Relaxed structures: Sr8Sb5Te

In Sr8Sb5Te, one Sr atom in 16 (site 1 of 2) was replaced by Ca or Ba. All runs used one cell of 28 atoms, in which the atoms and the lattice relaxed.

Sr8Sb5Te (I-4), relaxed in r2SCAN:
{"group": "I-4", "cell": {"a": 9.998, "c": 10.007}, "sites": [["Sb", "2a", 0, 0, 0], ["Sb", "8g", 0.1274, 0.7494, 0.3775], ["Sr", "8g", 0.0716, 0.8243, 0.6974], ["Sr", "8g", 0.0735, 0.6795, 0.0577], ["Te", "2d", 0, 0.5, 0.75]]}

Sr8Sb5Te (I-4), relaxed in PBEsol:
{"group": "I-4", "cell": {"a": 9.856, "c": 9.862}, "sites": [["Sb", "2a", 0, 0, 0], ["Sb", "8g", 0.1271, 0.7495, 0.3775], ["Sr", "8g", 0.072, 0.8245, 0.698], ["Sr", "8g", 0.0738, 0.6788, 0.0569], ["Te", "2d", 0, 0.5, 0.75]]}

Ca substituting for Sr (site 1 of 2) in Sr8Sb5Te (I-4), 1 in 16, relaxed in r2SCAN:
28
Lattice="-9.9673 0.0038 -0.0105 0.0038 -9.9736 -0.0142 0.0105 0.0142 9.9748" pbc="T T T"
Sr -0.722 -6.789 0.556
Sr -9.234 -3.195 0.552
Sb -7.468 -6.255 1.207
Sb -2.483 -3.721 1.215
Sr -4.254 -6.735 1.959
Sr -5.699 -3.234 1.962
Te -4.982 0.006 2.494
Sr -8.216 -9.245 2.999
Sr -1.745 -0.709 3.009
Sb -8.698 -2.487 3.747
Sb -1.251 -7.483 3.811
Sr -8.179 -5.713 4.405
Sr -1.777 -4.25 4.412
Sb -4.976 -4.972 4.982
Sr -5.717 -1.771 5.55
Sr -4.235 -8.174 5.563
Sb -7.516 -8.677 6.202
Sb -2.486 -1.231 6.205
Ca -0.689 -8.204 6.922
Sr -9.261 -1.723 6.941
Te 0 -5.028 7.462
Sr -6.728 -5.688 7.987
Sr -3.22 -4.26 7.996
Sb -3.66 -7.479 8.729
Sb -6.248 -2.47 8.742
Sr -6.755 -9.22 9.379
Sr -3.18 -0.718 9.389
Sb 0.008 -9.948 9.921

Ca substituting for Sr (site 1 of 2) in Sr8Sb5Te (I-4), 1 in 16, relaxed in PBEsol:
28
Lattice="-9.8254 0.0031 -0.0101 0.0031 -9.8307 -0.0135 0.0101 0.0135 9.8302" pbc="T T T"
Sr -0.714 -6.684 0.546
Sr -9.1 -3.155 0.534
Sb -7.36 -6.162 1.191
Sb -2.449 -3.67 1.199
Sr -4.189 -6.638 1.935
Sr -5.622 -3.189 1.939
Te -4.912 0.005 2.456
Sr -8.1 -9.111 2.949
Sr -1.72 -0.702 2.959
Sb -8.577 -2.453 3.691
Sb -1.232 -7.376 3.757
Sr -8.069 -5.635 4.35
Sr -1.747 -4.185 4.356
Sb -4.906 -4.9 4.91
Sr -4.177 -8.063 5.473
Sr -5.638 -1.738 5.462
Sb -7.411 -8.558 6.112
Sb -2.449 -1.208 6.115
Ca -0.689 -8.094 6.835
Sr -9.125 -1.704 6.844
Te 0 -4.958 7.356
Sr -6.63 -5.611 7.867
Sr -3.174 -4.195 7.875
Sb -3.61 -7.372 8.601
Sb -6.155 -2.436 8.614
Sr -6.652 -9.086 9.251
Sr -3.142 -0.712 9.262
Sb 0.008 -9.804 9.776

Ba substituting for Sr (site 1 of 2) in Sr8Sb5Te (I-4), 1 in 16, relaxed in r2SCAN:
28
Lattice="-10.0346 -0.0107 0.0152 -0.0107 -10.0332 0.0182 -0.0152 -0.0183 10.046" pbc="T T T"
Sb -10.029 -0.031 0.063
Sr -0.755 -6.81 0.584
Sr -9.301 -3.23 0.61
Sb -7.553 -6.304 1.247
Sb -2.509 -3.739 1.238
Sr -4.322 -6.788 2.008
Sr -5.735 -3.258 1.992
Te -5.019 -0.01 2.516
Sr -1.769 -0.735 3.049
Sr -8.277 -9.335 3.068
Sb -1.293 -7.522 3.748
Sb -8.757 -2.528 3.819
Sr -8.232 -5.76 4.45
Sr -1.818 -4.289 4.444
Sb -5.027 -5.043 5.034
Sr -4.291 -8.251 5.618
Sr -5.763 -1.831 5.622
Sb -7.482 -8.779 6.273
Sb -2.54 -1.332 6.254
Ba -0.742 -8.282 7.027
Sr -9.318 -1.784 7.027
Te -10.046 -4.975 7.564
Sr -6.798 -5.751 8.088
Sr -3.282 -4.315 8.076
Sb -6.311 -2.527 8.832
Sb -3.813 -7.541 8.858
Sr -6.846 -9.325 9.5
Sr -3.238 -0.761 9.478

Ba substituting for Sr (site 1 of 2) in Sr8Sb5Te (I-4), 1 in 16, relaxed in PBEsol:
28
Lattice="-9.8867 -0.0096 0.0137 -0.0096 -9.8865 0.0158 -0.0137 -0.0159 9.8955" pbc="T T T"
Sb -9.883 -0.03 0.06
Sr -0.746 -6.705 0.558
Sr -9.161 -3.189 0.591
Sb -7.44 -6.209 1.227
Sb -2.472 -3.69 1.218
Sr -4.253 -6.687 1.983
Sr -5.654 -3.211 1.967
Te -4.944 -0.01 2.48
Sr -8.154 -9.192 3.016
Sr -1.741 -0.728 2.999
Sb -1.265 -7.414 3.688
Sb -8.631 -2.488 3.76
Sr -8.117 -5.678 4.391
Sr -1.782 -4.224 4.384
Sb -4.952 -4.969 4.959
Sr -4.217 -8.136 5.525
Sr -5.681 -1.796 5.527
Sb -7.371 -8.648 6.178
Sb -2.501 -1.309 6.161
Ba -0.731 -8.159 6.922
Sr -9.177 -1.748 6.925
Te -9.898 -4.901 7.445
Sr -3.234 -4.247 7.948
Sr -6.697 -5.667 7.958
Sb -3.757 -7.429 8.723
Sb -6.216 -2.487 8.699
Sr -3.197 -0.751 9.344
Sr -6.738 -9.182 9.365
